Relaxed structures from a DFT study of C on Ti's site in BaTiO3 (R3m)

They can include metastable forms and reference structures, such as a clean host or a free molecule. Learned potentials proposed many of the starting structures, and made any amorphous part.

A periodic cell (Ba12CO36Ti11, charge +2), relaxed in HSE06:
60
Lattice="-5.6797 6.5584 -4.6628 2.8399 8.198 4.6628 5.6797 6.5584 -4.6628" pbc="T T T"
O -1.298 12.34 -7.034
O -2.809 9.819 -6.867
O 2.865 9.835 -6.864
O 1.483 17.17 -6.895
O -0.116 14.277 -6.809
O 0.936 12.293 -6.602
C -0.206 12.983 -6.476
Ti 2.756 8.305 -5.815
O -0.566 12.866 -4.93
Ba -2.837 11.471 -4.672
Ba 2.741 11.567 -4.665
Ba 0.033 16.262 -4.674
O 2.83 6.491 -4.563
O 4.305 9.028 -4.559
O 1.426 9.093 -4.569
O -1.43 13.939 -4.586
O 4.34 13.969 -4.552
O 2.947 16.43 -4.579
O 1.406 18.827 -4.606
O -2.804 6.51 -4.474
O -1.311 9.145 -4.523
O 1.657 14.064 -4.366
Ti 5.646 9.895 -3.667
Ti 2.967 14.819 -3.57
Ti -0.045 9.586 -3.304
Ba -2.995 8.092 -2.262
Ba 2.882 8.124 -2.294
O -1.342 10.682 -2.29
O 1.454 10.683 -2.305
Ba 5.698 13.114 -2.3
Ba 0.049 13.176 -2.341
Ba 2.827 18.024 -2.346
O -1.43 5.744 -2.184
O 1.341 5.759 -2.189
O -0.014 8.16 -2.249
O 4.29 10.58 -2.236
O -2.813 13.032 -2.225
O 2.947 13.01 -2.178
O -1.321 15.591 -2.198
O 4.36 15.634 -2.166
O 1.445 15.634 -2.136
Ti -2.843 11.431 -1.275
Ti 2.899 11.423 -1.309
Ti 0.031 16.404 -1.264
Ti -0.04 6.441 -1.196
Ba -2.806 14.731 -0.053
Ba 0.019 9.842 0.042
Ba 2.88 14.712 -0.003
O -0.026 4.901 0.075
O 1.445 7.372 0.131
O 2.87 9.729 0.102
O -1.321 12.324 0.123
O 1.451 12.279 0.076
O 4.33 12.252 0.108
O 1.368 2.481 0.155
Ti 0.11 13.036 0.996
Ti 5.711 13.059 1
Ti 2.666 8.232 1.181
Ba 2.894 11.426 2.304
O 1.471 8.996 2.395

A periodic cell (Ba12CO36Ti11), relaxed in HSE06:
60
Lattice="-5.6797 6.5584 -4.6628 2.8399 8.198 4.6628 5.6797 6.5584 -4.6628" pbc="T T T"
Ba 0.028 13.135 -9.275
O 2.792 9.84 -6.864
Ba 0.005 9.972 -6.895
O 0.119 14.484 -6.753
O 1.219 12.559 -6.747
C 0.805 13.598 -6.119
Ti 2.976 8.305 -5.76
O 1.225 13.843 -4.939
Ba 0.046 6.572 -4.652
O -1.459 8.921 -4.67
Ba -2.666 11.539 -4.674
Ba 2.854 11.528 -4.657
O -2.892 6.485 -4.569
O 1.437 8.954 -4.552
O 4.246 8.984 -4.572
O 4.157 13.957 -4.574
O 2.783 16.34 -4.554
Ba 0.023 16.396 -4.643
O -0.008 11.254 -4.442
Ti 5.835 10.013 -3.574
Ti 0.212 9.835 -3.46
Ti 3.022 14.894 -3.435
O 4.038 5.599 -2.414
Ba -2.647 8.326 -2.387
Ba 0.004 13.103 -2.422
Ba 0.054 3.303 -2.323
O -1.51 5.715 -2.304
O 1.31 5.736 -2.256
O 4.243 10.605 -2.269
O 7.043 10.622 -2.313
O 2.788 13.043 -2.311
Ba 5.734 13.161 -2.301
O 1.34 15.501 -2.308
O 4.197 15.58 -2.299
O -0.051 17.918 -2.271
O -0.022 8.135 -2.231
Ba 2.975 8.121 -2.234
O 1.437 10.574 -2.238
O -1.478 10.681 -2.156
O -2.89 13.069 -2.172
Ti 0.126 6.628 -1.172
Ti 2.972 11.491 -1.235
Ti 0.106 16.424 -1.217
Ti -2.741 11.573 -1.121
O 1.323 7.358 0.05
Ba 0.05 9.872 0.044
O 4.154 12.244 -0.02
O 7.019 12.241 0.034
O 5.626 14.708 0.022
O 1.359 2.48 0.102
O -0.022 4.906 0.06
O 2.79 9.836 0.106
O -1.486 12.302 0.135
O 1.364 12.312 0.051
O 4.056 7.443 0.228
Ti 0.178 13.144 1.081
Ti 5.761 13.159 1.092
Ti 2.92 8.312 1.208
O 4.193 9.014 2.445
O 1.32 9.063 2.456

A periodic cell (Ba12CO36Ti11, charge -2), relaxed in HSE06:
60
Lattice="-5.6797 6.5584 -4.6628 2.8399 8.198 4.6628 5.6797 6.5584 -4.6628" pbc="T T T"
O -1.123 12.237 -7.007
O 1.08 12.285 -6.957
O -2.772 9.871 -6.874
O 2.766 9.868 -6.882
C -0.044 12.707 -6.372
Ti 2.828 8.288 -5.862
Ba 2.717 11.544 -4.659
Ba 0.005 16.228 -4.731
Ba 0.006 6.551 -4.623
O 4.243 9.128 -4.645
Ba -2.727 11.552 -4.65
O 1.372 18.797 -4.6
O -2.91 6.529 -4.509
O 2.902 6.479 -4.488
O -1.433 8.942 -4.505
O 1.438 8.936 -4.504
O 4.266 13.988 -4.53
O 2.848 16.409 -4.527
O 0.009 11.222 -4.362
O 1.591 14.034 -4.387
Ti 5.697 9.832 -3.608
Ti -0.029 9.711 -3.508
Ti 2.896 14.774 -3.523
O 5.672 8.527 -2.458
Ba -0.014 13.116 -2.466
Ba -0.002 3.317 -2.302
Ba 2.952 8.149 -2.287
Ba -2.957 8.168 -2.275
O -4.206 10.749 -2.283
O 4.205 10.758 -2.253
Ba 5.678 13.132 -2.333
Ba 2.836 17.954 -2.323
O -1.461 5.771 -2.212
O 1.428 5.76 -2.206
O -0.003 8.145 -2.165
O -1.48 10.627 -2.188
O 1.472 10.643 -2.168
O -2.855 13.117 -2.17
O 2.847 13.113 -2.153
O 1.381 15.625 -2.157
O -1.391 15.679 -2.184
O 4.309 15.613 -2.144
Ti 2.843 11.445 -1.263
Ti -0.006 6.511 -1.189
Ti -2.858 11.476 -1.247
Ti -0.002 16.444 -1.234
O 1.426 2.581 0.016
Ba -0.022 9.832 -0.003
O -0.014 5.046 0.055
O 1.402 7.447 0.128
O 2.811 9.906 0.132
O -1.384 12.3 0.073
O 1.368 12.345 0.116
O 4.305 12.296 0.13
O 4.072 7.518 0.279
Ti 5.68 13.035 1.041
Ti 0.003 13.09 1.017
Ti 2.761 8.269 1.118
O 1.357 9.098 2.49
Ba 2.837 8.227 4.614

A periodic cell (Ba12CO36Ti11, charge +1, net moment 1 μB), relaxed in HSE06:
60
Lattice="-5.6797 6.5584 -4.6628 2.8399 8.198 4.6628 5.6797 6.5584 -4.6628" pbc="T T T"
Ba 0.008 9.932 -6.931
O 2.803 9.853 -6.856
O 1.127 12.482 -6.862
O 1.403 17.17 -6.87
O -2.79 9.865 -6.848
O -1.093 12.487 -6.836
C 0.017 13.126 -6.777
O 0.02 14.41 -6.832
Ti 2.849 8.282 -5.875
Ba 2.747 11.517 -4.653
Ba -0.03 16.271 -4.679
O -2.836 6.528 -4.556
O -1.4 8.97 -4.555
O 4.302 9.036 -4.555
Ba -2.705 11.54 -4.641
O 2.849 6.471 -4.522
O 1.433 8.962 -4.544
O 1.807 13.978 -4.504
O 4.133 13.983 -4.517
O 2.855 16.476 -4.468
O 1.382 18.851 -4.531
O 0.012 11.286 -4.406
Ti 5.692 9.945 -3.651
Ti 0.014 9.768 -3.565
Ti 2.874 14.995 -3.401
Ba 0.005 13.099 -2.45
Ba -2.841 8.196 -2.309
Ba 2.874 8.172 -2.324
Ba 5.65 13.122 -2.32
O -1.418 5.749 -2.207
O 1.425 5.737 -2.214
O -0.002 8.117 -2.198
O -1.496 10.641 -2.174
O 1.472 10.611 -2.203
O 4.272 10.588 -2.241
O -2.908 13.045 -2.202
O 1.41 15.596 -2.241
O 4.298 15.608 -2.194
O -1.359 15.67 -2.194
O 2.872 13.024 -2.136
Ti 0.042 6.537 -1.296
Ti -2.869 11.45 -1.258
Ti 2.851 11.413 -1.296
Ti -0.005 16.458 -1.221
Ba -0.011 9.863 -0.016
Ba 2.845 14.749 0
O 1.398 2.505 0.109
O -0.007 4.904 0.089
O 1.328 7.392 0.11
O 2.79 9.844 0.119
O 4.3 12.237 0.107
O 1.388 12.304 0.086
O -1.377 12.355 0.115
O 4.081 7.477 0.259
Ti 5.623 13.034 1
Ti 0.067 13.102 0.983
Ti 2.741 8.229 1.061
Ba 2.83 11.479 2.324
O 1.348 9.084 2.466
Ba 2.844 8.199 4.457

A periodic cell (Ba12CO36Ti11, charge -1, net moment 1 μB), relaxed in HSE06:
60
Lattice="-5.6797 6.5584 -4.6628 2.8399 8.198 4.6628 5.6797 6.5584 -4.6628" pbc="T T T"
O -2.787 9.881 -6.869
O 2.781 9.871 -6.882
O 1.464 17.297 -6.895
O -1.118 12.375 -6.827
O 1.117 12.387 -6.827
C -0.003 12.728 -6.387
Ba 0.003 16.239 -4.722
Ba 0.002 6.566 -4.642
O 4.251 9.107 -4.629
Ba -2.793 11.525 -4.614
Ba 2.779 11.526 -4.641
O -2.893 6.527 -4.504
O 2.883 6.484 -4.478
O -1.427 8.967 -4.513
O 1.421 8.965 -4.521
O 4.265 13.98 -4.543
O 2.854 16.41 -4.525
O 1.383 18.851 -4.523
O -0.006 11.267 -4.433
O 1.573 14.029 -4.422
Ti 5.677 9.787 -3.584
Ti -0.013 9.757 -3.546
Ti 2.881 14.758 -3.546
Ba -0.018 13.122 -2.463
O 5.673 8.432 -2.437
Ba -0.005 3.29 -2.301
Ba -2.899 8.199 -2.288
Ba 2.89 8.17 -2.3
O 4.207 10.727 -2.259
Ba 5.68 13.122 -2.342
Ba 2.83 17.946 -2.324
O 1.43 5.744 -2.215
O -1.455 5.754 -2.224
O -0.005 8.139 -2.187
O 1.462 10.645 -2.199
O -1.474 10.661 -2.177
O -2.86 13.114 -2.169
O 2.85 13.099 -2.179
O 1.383 15.63 -2.165
O 4.308 15.616 -2.157
O -1.39 15.669 -2.188
Ti 2.837 11.438 -1.284
Ti -0.008 6.507 -1.204
Ti -2.852 11.474 -1.235
Ti -0.002 16.437 -1.238
Ti 5.667 16.468 -1.22
O 1.416 2.561 0.037
Ba -0.02 9.823 -0.013
O -0.01 5.014 0.052
O 1.403 7.433 0.12
O 2.807 9.883 0.114
O -1.393 12.334 0.14
O 1.387 12.33 0.082
O 4.28 12.282 0.1
O 4.086 7.492 0.235
Ti 5.605 13.022 1.025
Ti 0.066 13.076 1.003
Ti 2.781 8.248 1.093
O 1.354 9.091 2.483
Ba 2.833 8.219 4.589

A periodic cell (Ba12CO36Ti11, charge +4), relaxed in DD-RSH-CAM:
60
Lattice="-5.6797 6.5584 -4.6628 2.8399 8.198 4.6628 5.6797 6.5584 -4.6628" pbc="T T T"
O 0.012 14.252 -7.016
O -2.805 9.843 -6.894
O -1.093 12.34 -6.887
O 1.432 17.155 -6.925
O 2.81 9.797 -6.816
O 1.122 12.344 -6.842
C 0.012 12.99 -6.842
Ti 2.779 8.378 -5.683
Ba -2.748 11.49 -4.656
Ba 0.008 16.358 -4.668
Ba -0.017 6.518 -4.635
O 1.472 9.019 -4.55
O 4.282 9.019 -4.61
Ba 2.773 11.572 -4.64
O -0.044 13.173 -4.637
O 1.391 18.82 -4.618
O -2.843 6.493 -4.469
O 2.852 6.469 -4.54
O -1.254 9.171 -4.498
O 1.131 13.934 -4.493
O 4.123 13.939 -4.483
O -1.211 13.952 -4.533
O 2.793 16.294 -4.512
Ti 5.72 9.927 -3.682
Ti 2.998 14.864 -3.371
Ti -0.053 9.586 -3.215
Ba 2.939 8.104 -2.263
O 4.229 10.61 -2.281
O 1.415 10.661 -2.309
Ba 5.681 13.127 -2.338
Ba 2.818 18.004 -2.327
O -1.39 5.736 -2.164
O 1.377 5.734 -2.214
Ba -2.929 8.124 -2.246
O -0.006 8.14 -2.193
O -1.38 10.616 -2.23
O -2.822 12.965 -2.23
O 2.827 13.02 -2.19
O -1.349 15.634 -2.211
O 4.248 15.561 -2.229
Ba 0.002 13.15 -2.116
O 1.398 15.611 -2.135
Ti -2.892 11.446 -1.263
Ti 2.863 11.412 -1.33
Ti -0.003 16.433 -1.29
Ti 0.025 6.411 -1.234
O 1.376 2.527 0.102
O 0.006 4.912 0.068
O 1.526 7.345 0.099
O 2.865 9.741 0.058
Ba -0.025 9.835 0.096
O -1.378 12.281 0.144
O 1.368 12.276 0.134
O 4.296 12.263 0.059
Ti 5.641 13.02 0.953
Ti 0.032 13.06 1.042
Ti 2.681 8.29 1.162
O 1.477 8.972 2.321
Ba 2.842 11.446 2.283
Ba 2.843 8.171 4.454

A periodic cell (Ba12CO36Ti11, charge +3, net moment 1 μB), relaxed in DD-RSH-CAM:
60
Lattice="-5.6797 6.5584 -4.6628 2.8399 8.198 4.6628 5.6797 6.5584 -4.6628" pbc="T T T"
O -1.135 12.364 -6.977
O -2.794 9.839 -6.873
O 2.835 9.845 -6.851
O -0.028 14.278 -6.9
O 1.494 17.184 -6.894
C -0.038 13.008 -6.801
O 1.06 12.363 -6.736
Ti 2.72 8.334 -5.808
Ba 2.753 11.577 -4.651
Ba 0.071 16.279 -4.662
O 4.297 9.019 -4.572
O 1.44 9.072 -4.565
O -0.759 12.963 -4.578
O 4.325 13.961 -4.553
O 2.921 16.408 -4.575
O 1.416 18.815 -4.611
O 2.839 6.442 -4.522
O -2.806 6.509 -4.486
O -1.298 9.153 -4.509
O 1.632 14.028 -4.335
Ti 5.618 9.892 -3.685
Ti 2.951 14.81 -3.575
Ti -0.052 9.583 -3.27
Ba -2.935 8.126 -2.281
Ba 2.867 8.106 -2.323
O -1.335 10.65 -2.271
O 1.457 10.655 -2.297
Ba 5.674 13.113 -2.311
Ba 2.825 18.005 -2.343
O -1.421 5.746 -2.182
O 1.354 5.741 -2.184
O -0.005 8.146 -2.242
O 4.291 10.544 -2.241
O -2.804 13.027 -2.248
O 2.944 12.967 -2.154
Ba 0.105 13.159 -2.176
O -1.31 15.613 -2.222
O 4.348 15.628 -2.161
O 1.439 15.647 -2.133
Ti -2.86 11.449 -1.268
Ti 2.902 11.378 -1.303
Ti 0.034 16.408 -1.275
Ti -0.04 6.438 -1.203
Ba 2.771 4.833 0.033
Ba 2.872 14.713 -0.003
O 1.353 2.494 0.14
O -0.041 4.9 0.073
O 1.467 7.369 0.121
O 4.205 7.468 0.055
O 2.85 9.736 0.093
Ba -0.016 9.853 0.053
O 4.332 12.214 0.094
O -1.327 12.334 0.137
O 1.426 12.28 0.109
Ti 5.668 13.005 0.981
Ti 0.096 13.051 1.026
Ti 2.612 8.27 1.188
Ba 2.872 11.442 2.3
O 1.439 9.012 2.387
Ba 2.869 8.177 4.47

A periodic cell (Ba12CO36Ti11, charge +2), relaxed in DD-RSH-CAM:
60
Lattice="-5.6797 6.5584 -4.6628 2.8399 8.198 4.6628 5.6797 6.5584 -4.6628" pbc="T T T"
O -1.319 12.337 -7.02
O -2.806 9.818 -6.863
O 2.869 9.827 -6.868
O 1.495 17.183 -6.894
O -0.141 14.265 -6.813
O 0.894 12.295 -6.57
C -0.237 12.985 -6.462
Ti 2.764 8.31 -5.82
O -0.591 12.895 -4.941
Ba 2.722 11.577 -4.671
Ba 0.034 16.257 -4.678
O 2.836 6.477 -4.559
O 4.295 9.039 -4.569
O 1.429 9.077 -4.572
O 4.335 13.973 -4.558
O 2.952 16.431 -4.585
O 1.42 18.829 -4.605
O -2.794 6.498 -4.472
O -1.307 9.142 -4.512
O 1.67 14.076 -4.351
Ti 5.621 9.91 -3.675
Ti 2.983 14.834 -3.577
Ti -0.043 9.571 -3.299
Ba 0.052 13.184 -2.354
Ba -3.015 8.085 -2.266
Ba 2.873 8.123 -2.297
O -1.335 10.674 -2.293
O 1.461 10.672 -2.299
Ba 5.7 13.117 -2.3
Ba 2.831 18.029 -2.348
O -1.439 5.738 -2.186
O 1.325 5.762 -2.181
O -0.02 8.152 -2.246
O 4.292 10.576 -2.241
O -2.801 13.027 -2.227
O 2.952 12.991 -2.173
O -1.304 15.6 -2.185
O 4.365 15.635 -2.17
O 1.447 15.643 -2.129
Ti -2.833 11.427 -1.285
Ti 2.9 11.422 -1.306
Ti 0.044 16.409 -1.266
Ti -0.051 6.438 -1.2
Ba 2.834 4.913 -0.014
Ba 0.023 9.841 0.04
Ba -2.798 14.732 -0.049
Ba 2.891 14.707 -0.009
O -0.042 4.907 0.074
O 1.446 7.375 0.139
O 4.239 7.404 0.065
O 2.869 9.724 0.107
O 4.35 12.247 0.107
O -1.299 12.327 0.128
O 1.464 12.274 0.069
O 1.348 2.496 0.168
Ti 0.134 13.031 0.987
Ti 5.729 13.049 0.994
Ti 2.664 8.226 1.18
Ba 2.906 11.422 2.298
O 1.476 8.994 2.397

A periodic cell (Ba12CO36Ti11), relaxed in DD-RSH-CAM:
60
Lattice="-5.6797 6.5584 -4.6628 2.8399 8.198 4.6628 5.6797 6.5584 -4.6628" pbc="T T T"
Ba 0.032 13.149 -9.271
O 2.797 9.832 -6.86
Ba 0.006 9.986 -6.885
O 0.123 14.48 -6.753
O 1.218 12.565 -6.749
C 0.803 13.597 -6.127
Ti 2.98 8.31 -5.757
O 1.215 13.837 -4.952
Ba 0.048 6.564 -4.654
O -1.475 8.895 -4.69
Ba -2.649 11.543 -4.668
Ba 2.851 11.536 -4.66
O -2.892 6.478 -4.582
O 4.242 8.992 -4.578
O 4.147 13.965 -4.569
Ba 0.026 16.395 -4.647
O 1.446 8.946 -4.545
O 2.779 16.344 -4.541
O -0.006 11.22 -4.421
Ti 5.83 10.027 -3.581
Ti 0.238 9.812 -3.444
Ti 3.022 14.906 -3.429
O 4.033 5.591 -2.416
Ba -2.645 8.337 -2.391
Ba 0.001 13.101 -2.44
Ba 0.058 3.309 -2.325
O -1.527 5.71 -2.321
O 1.299 5.746 -2.259
O 4.245 10.612 -2.267
O 7.031 10.625 -2.327
O 2.795 13.032 -2.303
Ba 5.741 13.168 -2.301
O 1.346 15.495 -2.317
O 4.201 15.584 -2.294
O -0.048 17.902 -2.277
O -0.026 8.138 -2.24
Ba 2.995 8.111 -2.219
O 1.445 10.565 -2.236
O -2.889 13.073 -2.155
O -1.485 10.691 -2.134
Ti 0.125 6.626 -1.172
Ti 2.974 11.493 -1.234
Ti 0.109 16.416 -1.23
Ti -2.737 11.581 -1.109
O 1.303 7.357 0.035
Ba 0.051 9.87 0.048
O 4.165 12.24 -0.019
O 7.023 12.243 0.037
O 1.361 12.309 0.047
O 5.635 14.701 0.026
O 1.349 2.496 0.103
O -0.029 4.918 0.054
O 2.799 9.836 0.113
O -1.488 12.306 0.137
O 4.036 7.451 0.242
Ti 0.178 13.144 1.065
Ti 5.761 13.152 1.081
Ti 2.916 8.324 1.221
O 4.188 9.012 2.44
O 1.325 9.064 2.457

A periodic cell (Ba12CO36Ti11, charge -1, net moment 1 μB), relaxed in DD-RSH-CAM:
60
Lattice="-5.6797 6.5584 -4.6628 2.8399 8.198 4.6628 5.6797 6.5584 -4.6628" pbc="T T T"
O -2.789 9.88 -6.871
O 2.783 9.864 -6.886
O 1.473 17.302 -6.892
O -1.109 12.375 -6.823
O 1.111 12.386 -6.823
C 0 12.721 -6.388
Ba 0.008 16.232 -4.733
Ba 0.002 6.571 -4.645
O 4.251 9.107 -4.637
Ba -2.793 11.527 -4.617
Ba 2.777 11.528 -4.64
O -2.891 6.515 -4.498
O 2.88 6.462 -4.47
O -1.424 8.966 -4.513
O 1.422 8.959 -4.528
O 4.262 13.982 -4.538
O 2.859 16.41 -4.519
O 1.376 18.85 -4.517
O -0.005 11.249 -4.418
O 1.586 14.038 -4.41
Ti 5.673 9.793 -3.595
Ti -0.01 9.742 -3.546
Ti 2.89 14.765 -3.545
O 5.672 8.453 -2.453
Ba -0.017 13.126 -2.471
Ba -0.003 3.298 -2.296
Ba -2.9 8.202 -2.294
Ba 2.891 8.166 -2.308
O 4.199 10.728 -2.26
Ba 5.685 13.122 -2.347
Ba 2.828 17.95 -2.325
O 1.416 5.744 -2.216
O -1.449 5.754 -2.227
O -0.005 8.133 -2.19
O 1.465 10.643 -2.198
O -1.482 10.665 -2.172
O -2.859 13.107 -2.157
O 2.853 13.094 -2.177
O 1.376 15.644 -2.158
O 4.309 15.623 -2.158
O -1.387 15.678 -2.18
Ti 2.836 11.437 -1.288
Ti -0.01 6.506 -1.202
Ti -2.854 11.474 -1.23
Ti -0.004 16.448 -1.235
Ti 5.67 16.477 -1.226
O 1.411 2.568 0.035
Ba -0.023 9.817 -0.021
O -0.013 5.016 0.053
O 1.403 7.437 0.123
O 2.804 9.879 0.115
O -1.383 12.337 0.146
O 1.391 12.326 0.078
O 4.273 12.275 0.095
O 4.074 7.501 0.248
Ti 5.594 13.007 1.019
Ti 0.077 13.071 0.995
Ti 2.77 8.252 1.091
O 1.357 9.093 2.483
Ba 2.833 8.221 4.591

A periodic cell (Ba12CO36Ti11, charge -2), relaxed in DD-RSH-CAM:
60
Lattice="-5.6797 6.5584 -4.6628 2.8399 8.198 4.6628 5.6797 6.5584 -4.6628" pbc="T T T"
O -1.117 12.231 -7.011
O 1.072 12.277 -6.964
O -2.771 9.872 -6.874
O 2.764 9.861 -6.884
C -0.043 12.697 -6.383
Ti 2.83 8.296 -5.866
O 4.246 9.133 -4.657
Ba -2.719 11.558 -4.651
Ba 2.71 11.551 -4.659
Ba 0.009 16.214 -4.741
Ba 0.009 6.545 -4.624
O 1.368 18.795 -4.59
O -2.91 6.519 -4.503
O 2.9 6.461 -4.482
O -1.43 8.937 -4.504
O 1.436 8.93 -4.51
O 4.268 13.994 -4.519
O 2.855 16.409 -4.518
O 0.006 11.203 -4.351
O 1.605 14.042 -4.374
Ti 5.697 9.84 -3.62
Ti -0.03 9.697 -3.508
Ti 2.905 14.78 -3.52
O 5.671 8.539 -2.476
Ba -0.014 13.119 -2.48
Ba 0.001 3.328 -2.313
Ba 2.958 8.14 -2.296
Ba -2.963 8.168 -2.275
O -4.198 10.752 -2.275
Ba 5.681 13.127 -2.331
Ba 2.833 17.959 -2.325
O -1.453 5.776 -2.209
O 1.413 5.765 -2.197
O -0.004 8.145 -2.17
O -1.49 10.63 -2.18
O 1.479 10.641 -2.165
O 4.197 10.757 -2.249
O -2.857 13.109 -2.159
O -1.389 15.689 -2.175
O 2.852 13.107 -2.147
O 1.378 15.636 -2.15
O 4.312 15.62 -2.146
Ti 2.842 11.443 -1.264
Ti -0.01 6.517 -1.185
Ti -2.859 11.476 -1.242
Ti -0.001 16.452 -1.235
O 1.422 2.589 0.009
Ba -0.024 9.832 -0.017
O -0.014 5.048 0.054
O 1.399 7.456 0.135
O 2.806 9.902 0.132
O -1.373 12.303 0.079
O 1.368 12.345 0.114
O 4.302 12.291 0.13
O 4.056 7.527 0.29
Ti 5.676 13.02 1.032
Ti 0.011 13.086 1.008
Ti 2.75 8.276 1.118
O 1.357 9.103 2.489
Ba 2.835 8.226 4.615

A periodic cell (Ba12CO36Ti11, charge +1, net moment 1 μB), relaxed in DD-RSH-CAM:
60
Lattice="-5.6797 6.5584 -4.6628 2.8399 8.198 4.6628 5.6797 6.5584 -4.6628" pbc="T T T"
O 2.809 9.848 -6.855
Ba 0.009 9.949 -6.931
O 1.125 12.491 -6.862
O 1.397 17.172 -6.876
O -2.784 9.865 -6.849
O -1.079 12.493 -6.838
C 0.023 13.128 -6.78
O 0.023 14.402 -6.834
Ti 2.844 8.287 -5.878
Ba 2.742 11.53 -4.657
Ba -0.036 16.258 -4.673
O 4.308 9.041 -4.561
Ba -2.696 11.539 -4.648
O 2.843 6.446 -4.52
O -2.825 6.524 -4.548
O -1.396 8.967 -4.548
O 1.438 8.957 -4.547
O 1.822 13.994 -4.49
O 4.127 14.007 -4.504
O 2.853 16.492 -4.47
O 1.372 18.846 -4.531
O 0.014 11.265 -4.386
Ti 5.689 9.963 -3.665
Ti 0.023 9.748 -3.563
Ti 2.868 15.019 -3.405
Ba 0.004 13.109 -2.446
Ba -2.84 8.189 -2.309
Ba 2.881 8.16 -2.335
Ba 5.647 13.122 -2.317
O -1.405 5.747 -2.213
O 1.421 5.731 -2.225
O 0.001 8.112 -2.201
O -1.515 10.648 -2.168
O 1.475 10.601 -2.206
O 4.269 10.587 -2.246
O -2.919 13.041 -2.197
O 1.419 15.614 -2.232
O 4.296 15.619 -2.194
O -1.347 15.682 -2.177
O 2.874 13.005 -2.128
Ti 0.056 6.528 -1.308
Ti 2.846 11.403 -1.293
Ti -2.888 11.451 -1.253
Ti 0.004 16.464 -1.218
Ba -0.013 9.875 -0.024
Ba 2.847 14.746 -0.001
O 1.393 2.515 0.116
O -0.012 4.919 0.082
O 1.32 7.395 0.103
O 2.783 9.834 0.114
O 4.296 12.221 0.1
O 1.393 12.299 0.088
O -1.366 12.361 0.123
O 4.059 7.481 0.274
Ti 5.613 13.012 0.989
Ti 0.078 13.1 0.971
Ti 2.716 8.23 1.054
Ba 2.837 11.467 2.323
O 1.345 9.079 2.465
Ba 2.848 8.193 4.464

A periodic cell (Ba12CO36Ti11, charge +2), relaxed in r2SCAN:
60
Lattice="-5.6797 6.5584 -4.6628 2.8399 8.198 4.6628 5.6797 6.5584 -4.6628" pbc="T T T"
O -1.304 12.341 -7.055
O -2.812 9.825 -6.888
O 2.86 9.853 -6.883
O 1.462 17.168 -6.902
O -0.103 14.314 -6.825
O 0.968 12.308 -6.641
C -0.184 13 -6.474
Ti 2.751 8.293 -5.774
O -0.508 12.848 -4.982
Ba 2.754 11.56 -4.651
Ba 0.029 16.271 -4.667
Ba 0.024 6.53 -4.642
O 2.828 6.521 -4.577
O 4.3 9.023 -4.568
O -1.323 9.131 -4.554
O 1.426 9.088 -4.587
Ba -2.834 11.459 -4.645
O -1.425 13.911 -4.611
O 4.339 13.95 -4.563
O 2.935 16.433 -4.579
O 1.414 18.827 -4.609
O -2.813 6.521 -4.502
O -4.291 9.024 -4.53
O 1.638 14.054 -4.388
Ti 5.657 9.873 -3.622
Ti 2.952 14.8 -3.533
Ti -0.06 9.621 -3.284
Ba 2.868 8.145 -2.284
O 4.295 10.589 -2.25
O -1.349 10.683 -2.29
O 1.436 10.677 -2.313
Ba 5.695 13.116 -2.284
Ba 0.047 13.154 -2.329
Ba 2.833 18.022 -2.337
O -1.428 5.737 -2.204
O 1.375 5.74 -2.218
Ba -2.972 8.103 -2.248
O -0.018 8.156 -2.241
O -2.812 13.05 -2.242
O 2.933 13.033 -2.182
O -1.336 15.577 -2.231
O 1.452 15.623 -2.164
O 4.35 15.625 -2.184
Ti 2.9 11.428 -1.265
Ti -0.019 6.451 -1.158
Ti -2.87 11.445 -1.206
Ti 0.026 16.394 -1.239
Ba -2.809 14.741 -0.05
O -0.017 4.884 0.078
O 1.442 7.353 0.104
O 2.882 9.744 0.077
Ba 0.022 9.829 0.065
O -1.341 12.326 0.103
O 1.449 12.275 0.068
O 4.319 12.255 0.1
Ti 0.107 13.036 1.029
Ti 5.696 13.083 1.049
Ti 2.694 8.218 1.208
Ba 2.878 11.425 2.326
O 1.473 8.988 2.383

A periodic cell (Ba12CO36Ti11), relaxed in r2SCAN:
60
Lattice="-5.6797 6.5584 -4.6628 2.8399 8.198 4.6628 5.6797 6.5584 -4.6628" pbc="T T T"
Ba 0.013 13.124 -9.266
O 2.793 9.865 -6.885
Ba 0.005 9.964 -6.894
O 1.24 12.554 -6.769
O 0.128 14.504 -6.773
C 0.803 13.595 -6.127
Ti -2.762 8.225 -5.849
Ti 2.946 8.275 -5.74
O 1.21 13.831 -4.931
O -1.448 8.936 -4.664
Ba -2.681 11.547 -4.668
O -2.886 6.507 -4.582
O 2.791 6.532 -4.643
Ba 0.038 6.56 -4.639
O 1.436 8.965 -4.564
O 4.261 8.993 -4.563
Ba 2.84 11.513 -4.639
O 4.176 13.945 -4.59
O 2.788 16.341 -4.575
Ba 0.011 16.379 -4.625
O 0.003 11.283 -4.471
Ti 5.814 9.985 -3.559
Ti 0.163 9.852 -3.455
Ti 3.003 14.869 -3.408
O 4.078 5.625 -2.412
Ba -2.646 8.316 -2.365
Ba 0 13.115 -2.412
Ba 0.036 3.294 -2.312
O -1.501 5.72 -2.298
O 1.331 5.723 -2.267
O 4.261 10.601 -2.271
O 7.063 10.616 -2.305
O 2.793 13.076 -2.327
Ba 5.717 13.143 -2.287
O 1.366 15.518 -2.316
O 4.219 15.593 -2.288
O -0.05 17.948 -2.282
O 0.001 8.136 -2.238
Ba 2.958 8.124 -2.23
O 1.436 10.596 -2.246
O -1.445 10.675 -2.193
O -2.891 13.083 -2.201
Ti 0.102 6.62 -1.159
Ti 2.947 11.462 -1.207
Ti -2.762 11.547 -1.118
O 7.035 12.241 0.028
O 1.37 12.312 0.04
O 4.169 12.251 -0.018
O 1.389 2.467 0.088
O -0.014 4.899 0.061
O 1.328 7.36 0.061
Ba 0.035 9.864 0.054
O 2.789 9.858 0.082
O -1.479 12.3 0.111
O 4.073 7.458 0.2
Ti 0.158 13.126 1.102
Ti 5.74 13.139 1.131
Ti 2.9 8.281 1.219
O 4.194 9.019 2.434
O 1.327 9.065 2.445
